Relaxed structures: In4Ga2As5Sb

In In4Ga2As5Sb, one In atom in 8 was replaced by Al or Zn. All runs used one cell of 24 atoms, in which the atoms and the lattice relaxed.

In4Ga2As5Sb (P2), relaxed in PBEsol (VASP):
{"group": "P2", "cell": {"a": 6.017, "b": 6.021, "c": 9.533, "beta": 108.39}, "sites": [["As", "1a", 0, 0, 0], ["As", "2e", 0.1757, 0.5, 0.3514], ["As", "2e", 0.3221, 0, 0.6441], ["Ga", "1b", 0, 0.7444, 0.5], ["Ga", "1d", 0.5, 0.2556, 0.5], ["In", "2e", 0.1502, 0.2387, 0.8179], ["In", "2e", 0.3323, 0.7613, 0.1821], ["Sb", "1c", 0.5, 0.5, 0]]}

Al substituting for In in In4Ga2As5Sb (P2), 1 in 8, relaxed in r2SCAN (VASP):
24
Lattice="6.0014 0.0088 6.0006 -5.9923 -0.0001 5.9915 2.9918 -9.014 -0.0043" pbc="T T T"
Ga 1.5 -4.53 1.505
As 3.002 -5.842 2.995
As -0.004 -3.171 2.96
Sb -2.985 -0.005 3.008
Ga -1.523 -4.495 4.461
Ga 4.525 -4.537 4.468
In 1.476 -1.657 4.545
In 1.557 -7.365 4.568
As 6.069 -5.89 5.938
As -0.005 -5.793 5.995
As -3.015 -3.169 6.002
As 3.016 -3.239 6.005
As 0.017 -0.013 5.99
In -1.558 -7.382 7.416
In 4.45 -7.376 7.432
In 4.553 -1.608 7.393
In -1.456 -1.607 7.452
Ga 1.501 -4.526 7.555
As -0.002 -3.162 8.996
Sb 0.059 -8.925 9.061
As 2.947 -5.911 9.064
Al 1.563 -7.35 10.558
In 1.415 -1.602 10.563
As 2.921 -8.906 11.911

Al substituting for In in In4Ga2As5Sb (P2), 1 in 8, relaxed in PBEsol (VASP):
24
Lattice="5.9883 0.0085 5.9941 -5.9781 -0.0004 5.9839 2.9849 -8.9917 -0.0036" pbc="T T T"
Ga 1.493 -4.518 1.506
As 2.995 -5.829 2.991
As -0.006 -3.16 2.959
Sb -2.977 -0.004 3.005
Ga -1.519 -4.486 4.454
Ga 4.515 -4.525 4.462
In 1.471 -1.654 4.541
In 1.554 -7.346 4.565
As 6.052 -5.87 5.935
As -0.004 -5.777 5.989
As -3.006 -3.165 5.996
As 3.009 -3.231 5.997
As 0.018 -0.013 5.983
In -1.552 -7.365 7.406
In 4.441 -7.358 7.422
In -1.455 -1.603 7.442
In 4.543 -1.605 7.384
Ga 1.499 -4.513 7.546
As 2.945 -5.896 9.049
As -0.002 -3.15 8.984
Sb 0.056 -8.904 9.051
Al 1.561 -7.332 10.548
In 1.416 -1.602 10.552
As 2.921 -8.89 11.902

Zn substituting for In in In4Ga2As5Sb (P2), 1 in 8, relaxed in r2SCAN (VASP):
24
Lattice="5.9335 -0.0006 5.9374 -5.9673 0.0027 5.9711 2.9777 -9.1158 -0.01" pbc="T T T"
Ga 1.463 -4.586 1.486
As 2.977 -5.919 2.956
As -0.007 -3.209 2.96
Ga -1.529 -4.564 4.419
Ga 4.48 -4.592 4.44
In 1.532 -7.452 4.528
In 1.458 -1.651 4.499
As 6.004 -5.958 5.871
As 2.962 -3.268 5.948
As -0.028 -5.877 5.957
As -3.001 -3.227 5.971
As -0.002 -0.008 5.96
In 4.513 -1.644 7.325
In -1.567 -7.498 7.369
In 4.392 -7.41 7.367
In -1.483 -1.627 7.414
Ga 1.482 -4.588 7.498
As -0.029 -3.213 8.929
Sb 2.945 -0.011 8.915
Sb 0.079 -9.013 9.037
As 2.886 -5.985 8.993
Zn 1.532 -7.378 10.502
In 1.371 -1.639 10.501
As 2.845 -9.045 11.798

Zn substituting for In in In4Ga2As5Sb (P2), 1 in 8, relaxed in PBEsol (VASP):
24
Lattice="5.9147 -0.0004 5.9192 -5.9492 0.0026 5.9537 2.9682 -9.0793 -0.0103" pbc="T T T"
Ga 1.459 -4.569 1.482
As 2.971 -5.9 2.944
As -0.007 -3.193 2.95
Ga 4.467 -4.573 4.425
Ga -1.523 -4.545 4.405
In 1.526 -7.419 4.514
In 1.456 -1.642 4.481
As 5.988 -5.939 5.85
As -0.032 -5.856 5.943
As 2.951 -3.256 5.928
As -0.003 -0.01 5.942
As -2.992 -3.215 5.954
In -1.561 -7.482 7.348
In 4.377 -7.379 7.344
In 4.498 -1.634 7.3
In -1.486 -1.614 7.393
Ga 1.479 -4.569 7.476
As -0.031 -3.197 8.899
Sb 2.934 -0.012 8.889
Sb 0.086 -8.968 9.02
As 2.874 -5.967 8.97
Zn 1.53 -7.347 10.474
In 1.363 -1.632 10.472
As 2.829 -9.004 11.756
